Relaxed structures: TaSSe

A uniaxial stress strained a sheet of TaSSe along a shortest lattice vector. Positive strain is tensile. The atoms and the rest of the lattice relaxed, so that the only stress is the imposed one.

A sheet of TaSSe, relaxed in r2SCAN+rVV10 (VASP):
3
Lattice="-1.6972 -2.9397 0 3.3944 0 0 0 0 16.2847" pbc="T T F"
Se 1.697 -0.98 6.532
Ta 0 -1.96 8.242
S 1.697 -0.98 9.742

A sheet of TaSSe, +1% uniaxial strain along a shortest lattice vector, relaxed in r2SCAN (VASP):
3
Lattice="-1.7193 -2.9384 0 3.4387 0 0 0 0 16.2847" pbc="T T F"
Se 1.719 -0.981 6.539
Ta 0 -1.956 8.243
S 1.719 -0.981 9.735

A sheet of TaSSe, +1% uniaxial strain along a shortest lattice vector, relaxed in PBEsol (GPAW):
3
Lattice="-1.6969 -2.8995 0 3.3937 0 0 0 0 16.2847" pbc="T T F"
Se 1.697 -0.968 6.528
Ta 0 -1.93 8.244
S 1.697 -0.968 9.745

A sheet of TaSSe, +2% uniaxial strain along a shortest lattice vector, relaxed in r2SCAN (VASP):
3
Lattice="-1.7364 -2.9279 0 3.4727 0 0 0 0 16.2847" pbc="T T F"
Se 1.736 -0.979 6.542
Ta 0 -1.946 8.243
S 1.736 -0.979 9.732

A sheet of TaSSe, +2% uniaxial strain along a shortest lattice vector, relaxed in PBEsol (GPAW):
3
Lattice="-1.7137 -2.8886 0 3.4273 0 0 0 0 16.2847" pbc="T T F"
Se 1.714 -0.967 6.531
Ta 0 -1.919 8.244
S 1.714 -0.966 9.742

A sheet of TaSSe, +3% uniaxial strain along a shortest lattice vector, relaxed in r2SCAN (VASP):
3
Lattice="-1.7534 -2.9174 0 3.5068 0 0 0 0 16.2847" pbc="T T F"
Se 1.753 -0.977 6.545
Ta 0 -1.936 8.243
S 1.753 -0.977 9.729

A sheet of TaSSe, +3% uniaxial strain along a shortest lattice vector, relaxed in PBEsol (GPAW):
3
Lattice="-1.7305 -2.8776 0 3.4609 0 0 0 0 16.2847" pbc="T T F"
Se 1.73 -0.965 6.534
Ta 0 -1.909 8.244
S 1.73 -0.963 9.738

A sheet of TaSSe, +3% uniaxial strain along a shortest lattice vector, relaxed in LDA (Quantum ESPRESSO):
3
Lattice="-1.717 -2.8563 0 3.434 0 0 0 0 16.2847" pbc="T T F"
Se 1.717 -0.957 6.544
Ta 0 -1.893 8.245
S 1.717 -0.959 9.727

A sheet of TaSSe, +3% uniaxial strain along a shortest lattice vector, relaxed in r2SCAN+rVV10 (VASP):
3
Lattice="-1.7481 -2.9086 0 3.4963 0 0 0 0 16.2847" pbc="T T F"
Se 1.748 -0.974 6.542
Ta 0 -1.931 8.243
S 1.748 -0.974 9.732

A sheet of TaSSe, +3% uniaxial strain along a shortest lattice vector, other dimensions held, relaxed in r2SCAN (VASP):
3
Lattice="-1.7534 -2.9485 0 3.5068 0 0 0 0 16.2847" pbc="T T F"
Se 1.753 -0.986 6.55
Ta 0 -1.959 8.243
S 1.753 -0.986 9.723

A sheet of TaSSe, +3% uniaxial strain along a shortest lattice vector, other dimensions held, relaxed in PBEsol (GPAW):
3
Lattice="-1.7305 -2.9099 0 3.4609 0 0 0 0 16.2847" pbc="T T F"
Se 1.73 -0.974 6.54
Ta 0 -1.933 8.245
S 1.73 -0.973 9.732
